Relaxed structures: CaAl2S4

In CaAl2S4, one Ca atom in 4 was replaced by K or Ba. All runs used one cell of 28 atoms, in which the atoms and the lattice relaxed.

CaAl2S4 (I422), relaxed in optPBE-vdW (VASP):
{"group": "I422", "cell": {"a": 7.257, "c": 5.927}, "sites": [["Al", "4c", 0, 0.5, 0], ["Ca", "2b", 0, 0, 0.5], ["S", "8j", 0.1681, 0.3319, 0.75]]}

CaAl2S4 (I422), relaxed in BLYP (VASP):
{"group": "I422", "cell": {"a": 7.449, "c": 5.988}, "sites": [["Al", "4c", 0, 0.5, 0], ["Ca", "2b", 0, 0, 0.5], ["S", "8j", 0.1635, 0.3365, 0.75]]}

CaAl2S4 (I422), relaxed in PBE0 (VASP):
{"group": "I422", "cell": {"a": 7.234, "c": 5.873}, "sites": [["Al", "4c", 0, 0.5, 0], ["Ca", "2b", 0, 0, 0.5], ["S", "8j", 0.1669, 0.3331, 0.75]]}

K substituting for Ca in CaAl2S4 (I422), 1 in 4, relaxed in r2SCAN (VASP):
{"group": "I422", "cell": {"a": 10.38, "c": 11.812}, "sites": [["Al", "8g", 0.2488, 0.2488, 0.5], ["Al", "8j", 0.2455, 0.2545, 0.75], ["Ca", "2b", 0, 0, 0.5], ["Ca", "4d", 0, 0.5, 0.25], ["K", "2a", 0, 0, 0], ["S", "16k", 0.0854, 0.2635, 0.8766], ["S", "16k", 0.0866, 0.2459, 0.3724]]}

K substituting for Ca in CaAl2S4 (I422), 1 in 4, relaxed in PBEsol (GPAW):
{"group": "I422", "cell": {"a": 10.175, "c": 11.805}, "sites": [["Al", "8g", 0.2496, 0.2496, 0.5], ["Al", "8j", 0.2457, 0.2543, 0.75], ["Ca", "2b", 0, 0, 0.5], ["Ca", "4d", 0, 0.5, 0.25], ["K", "2a", 0, 0, 0], ["S", "16k", 0.0803, 0.2629, 0.8762], ["S", "16k", 0.0821, 0.2463, 0.3729]]}

K substituting for Ca in CaAl2S4 (I422), 1 in 4, relaxed in optPBE-vdW (VASP):
{"group": "I422", "cell": {"a": 10.405, "c": 11.914}, "sites": [["Al", "8g", 0.2489, 0.2489, 0.5], ["Al", "8j", 0.2455, 0.2545, 0.75], ["Ca", "2b", 0, 0, 0.5], ["Ca", "4d", 0, 0.5, 0.25], ["K", "2a", 0, 0, 0], ["S", "16k", 0.0842, 0.2635, 0.8764], ["S", "16k", 0.0855, 0.2459, 0.3725]]}

K substituting for Ca in CaAl2S4 (I422), 1 in 4, relaxed in BLYP (VASP):
{"group": "I422", "cell": {"a": 10.737, "c": 12.022}, "sites": [["Al", "8g", 0.2474, 0.2474, 0.5], ["Al", "8j", 0.2443, 0.2557, 0.75], ["Ca", "2b", 0, 0, 0.5], ["Ca", "4d", 0, 0.5, 0.25], ["K", "2a", 0, 0, 0], ["S", "16k", 0.0896, 0.2665, 0.8775], ["S", "16k", 0.0907, 0.2442, 0.3713]]}

Ba substituting for Ca in CaAl2S4 (I422), 1 in 4, relaxed in r2SCAN (VASP):
{"group": "I422", "cell": {"a": 10.449, "c": 11.754}, "sites": [["Al", "8g", 0.2449, 0.2449, 0.5], ["Al", "8j", 0.2474, 0.2526, 0.75], ["Ba", "2a", 0, 0, 0], ["Ca", "2b", 0, 0, 0.5], ["Ca", "4d", 0, 0.5, 0.25], ["S", "16k", 0.085, 0.2457, 0.3716], ["S", "16k", 0.0878, 0.2621, 0.8775]]}

Ba substituting for Ca in CaAl2S4 (I422), 1 in 4, relaxed in PBEsol (GPAW):
{"group": "I422", "cell": {"a": 10.277, "c": 11.734}, "sites": [["Al", "8g", 0.2447, 0.2447, 0.5], ["Al", "8j", 0.2475, 0.2525, 0.75], ["Ba", "2a", 0, 0, 0], ["Ca", "2b", 0, 0, 0.5], ["Ca", "4d", 0, 0.5, 0.25], ["S", "16k", 0.0805, 0.2458, 0.3715], ["S", "16k", 0.0835, 0.2626, 0.8775]]}

Ba substituting for Ca in CaAl2S4 (I422), 1 in 4, relaxed in optPBE-vdW (VASP):
{"group": "I422", "cell": {"a": 10.472, "c": 11.851}, "sites": [["Al", "8g", 0.2448, 0.2448, 0.5], ["Al", "8j", 0.2473, 0.2527, 0.75], ["Ba", "2a", 0, 0, 0], ["Ca", "2b", 0, 0, 0.5], ["Ca", "4d", 0, 0.5, 0.25], ["S", "16k", 0.0839, 0.2455, 0.3715], ["S", "16k", 0.0865, 0.2625, 0.8775]]}

Ba substituting for Ca in CaAl2S4 (I422), 1 in 4, relaxed in BLYP (VASP):
{"group": "I422", "cell": {"a": 10.755, "c": 11.979}, "sites": [["Al", "8g", 0.2447, 0.2447, 0.5], ["Al", "8j", 0.247, 0.253, 0.75], ["Ba", "2a", 0, 0, 0], ["Ca", "2b", 0, 0, 0.5], ["Ca", "4d", 0, 0.5, 0.25], ["S", "16k", 0.0886, 0.2453, 0.3714], ["S", "16k", 0.091, 0.2622, 0.8776]]}

Ba substituting for Ca in CaAl2S4 (I422), 1 in 4, relaxed in HSE06 (VASP):
{"group": "I422", "cell": {"a": 10.447, "c": 11.752}, "sites": [["Al", "8g", 0.2449, 0.2449, 0.5], ["Al", "8j", 0.2474, 0.2526, 0.75], ["Ba", "2a", 0, 0, 0], ["Ca", "2b", 0, 0, 0.5], ["Ca", "4d", 0, 0.5, 0.25], ["S", "16k", 0.0851, 0.2458, 0.3716], ["S", "16k", 0.0879, 0.2618, 0.8775]]}

Ba substituting for Ca in CaAl2S4 (I422), 1 in 4, relaxed in PBE0 (VASP):
{"group": "I422", "cell": {"a": 10.441, "c": 11.744}, "sites": [["Al", "8g", 0.2449, 0.2449, 0.5], ["Al", "8j", 0.2475, 0.2525, 0.75], ["Ba", "2a", 0, 0, 0], ["Ca", "2b", 0, 0, 0.5], ["Ca", "4d", 0, 0.5, 0.25], ["S", "16k", 0.085, 0.2457, 0.3716], ["S", "16k", 0.0879, 0.2618, 0.8775]]}
